Tetragonal Sc2HfAlC from first principles

This crystal was derived from Sc2ZrAlC (P4/mmm) by replacing Zr by Hf.

How was it computed?
r2SCAN: meta-GGA DFT (our DFT code), gave the structure
PBEsol: plane-wave DFT (our DFT code), relaxed for itself

Computing times, on virtual CPUs of a shared AMD EPYC server
Method | k-points | One run
r2SCAN (our DFT code) | 8×8×8 | 32 s on 1 CPU
PBEsol (our DFT code) | 8×8×8 | 21 s on 1 CPU
r2SCAN+SOC (our DFT code) | 8×8×8 | 64 s on 1 CPU
MS1 (VASP) | 8×8×8 | not given
HSE06 (our DFT code) | 7×7×7 | 55 s on 2 CPUs
HSE12s (our DFT code) | 7×7×7 | 61 s on 2 CPUs
One run is the wall time to compute the 5-atom cell from scratch, at fixed geometry with those k-points, plus any analysis of its bands, orbitals and charges, which differs between methods.

The formation energy's elemental references include diamond-cubic C. The plasma energy is the unscreened one, from the bands' slopes on the Fermi surface, which was sampled on a fine grid of its own, and not on the k-mesh. It is not the plasmon's energy, which is shifted by transitions between bands. Among metals that have been measured, Drude fits to optical data mostly come within 10% of such values for simple and noble metals. They are up to about 40% lower for transition metals and their compounds, and lower still for strongly correlated ones. The mean over directions is a root mean square. Spin-orbit coupling can matter with Hf: in tests on metals with 5d elements, it lowered the plasma energy by 5% typically and 17% at most. The resistivity is only the part that phonons cause in a perfect, ordered crystal, by the Boltzmann equation with harmonic phonons and no thermal expansion. In tests, half of 74 compounds measured 1.1 to 2 times r2SCAN's value, or 1.2 to 2.1 times PBEsol's, in part from their defects. A quarter measured more, carbides often several times as much, and a few about a third less than was computed. Spin-orbit coupling is left out, and can matter with Hf: in tests with Ta, W, Re, Ir and Pt, leaving it out put the resistivity 4 to 36% low. The mean over directions is the inverse of the mean conductivity, and is near a polycrystal's value.

Where are the atoms?
The crystal is tetragonal (P4/mmm). Its primitive cell in extended XYZ format, in Å:
5
Lattice="4.466 0 0 0 4.466 0 0 0 4.4817" pbc="T T T"
C 0 0 2.241
Al 2.233 2.233 0
Sc 0 2.233 2.241
Sc 2.233 0 2.241
Hf 0 0 0

What is known of its stability?
At 0 K, r2SCAN finds no imaginary vibration in a supercell of 135 atoms.

What does the calculation predict?
Property | r2SCAN | PBEsol
Formation energy (eV/atom) | −0.699 | −0.612
Volume per atom (Å³) | 17.88 | 17.50
Resistivity from phonons at 300 K (mean over directions), in μΩ cm | 23.4 | 23.9
Drude plasma energy (mean over directions), in eV | 3.28 | 3.24

It has no band gap in r2SCAN, and the states at the Fermi level are mainly Sc d and Hf d. It has none in HSE06 or HSE12s either.